Relaxed structures: In2TeSe

One point defect at a time was put into In2TeSe: Se-on-In antisite (next to 4 Se and 2 Te); Te vacancy; Se interstitial. The perfect cell has 32 atoms. Its lattice was held, and the atoms relaxed.

A neutral Se-on-In antisite (next to 4 Se and 2 Te) in In2TeSe (P4/mmm), 32-atom cell, relaxed in PBE:
{"group": "I4/mmm", "cell": {"a": 12.206, "c": 12.312}, "sites": [["In", "2a", 0, 0, 0], ["In", "4c", 0, 0.5, 0], ["In", "8h", 0.2491, 0.2491, 0], ["In", "16n", 0, 0.2496, 0.2492], ["Se", "2b", 0, 0, 0.5], ["Se", "8i", 0, 0.2564, 0], ["Se", "8j", 0, 0.277, 0.5], ["Te", "4d", 0, 0.5, 0.25], ["Te", "4e", 0, 0, 0.2722], ["Te", "8f", 0.25, 0.25, 0.25]]}

A neutral Te vacancy in In2TeSe (P4/mmm), 32-atom cell, relaxed in PBE:
{"group": "I4/mmm", "cell": {"a": 12.206, "c": 12.312}, "sites": [["In", "4d", 0, 0.5, 0.25], ["In", "4e", 0, 0, 0.2271], ["In", "8f", 0.25, 0.25, 0.25], ["In", "8i", 0, 0.2255, 0], ["In", "8j", 0, 0.2505, 0.5], ["Se", "16n", 0, 0.2597, 0.2569], ["Te", "2b", 0, 0, 0.5], ["Te", "4c", 0, 0.5, 0], ["Te", "8h", 0.2456, 0.2456, 0.5]]}

A neutral Se interstitial in In2TeSe (P4/mmm), 32-atom cell, relaxed in PBE:
{"group": "Fmm2", "cell": {"a": 17.262, "b": 17.262, "c": 12.312}, "sites": [["In", "8c", 0, 0.1235, 0.6234], ["In", "8c", 0, 0.1249, 0.1181], ["In", "8d", 0.1148, 0, 0.38], ["In", "8d", 0.159, 0, 0.8788], ["In", "16e", 0.1262, 0.2456, 0.3817], ["In", "16e", 0.2494, 0.126, 0.1172], ["Se", "4a", 0, 0, 0.8792], ["Se", "8c", 0, 0.1245, 0.3839], ["Se", "8c", 0, 0.1512, 0.8833], ["Se", "16e", 0.2476, 0.1302, 0.8823], ["Te", "8d", 0.1278, 0, 0.1294], ["Te", "8d", 0.1293, 0, 0.6335], ["Te", "16e", 0.1268, 0.2496, 0.6338]]}
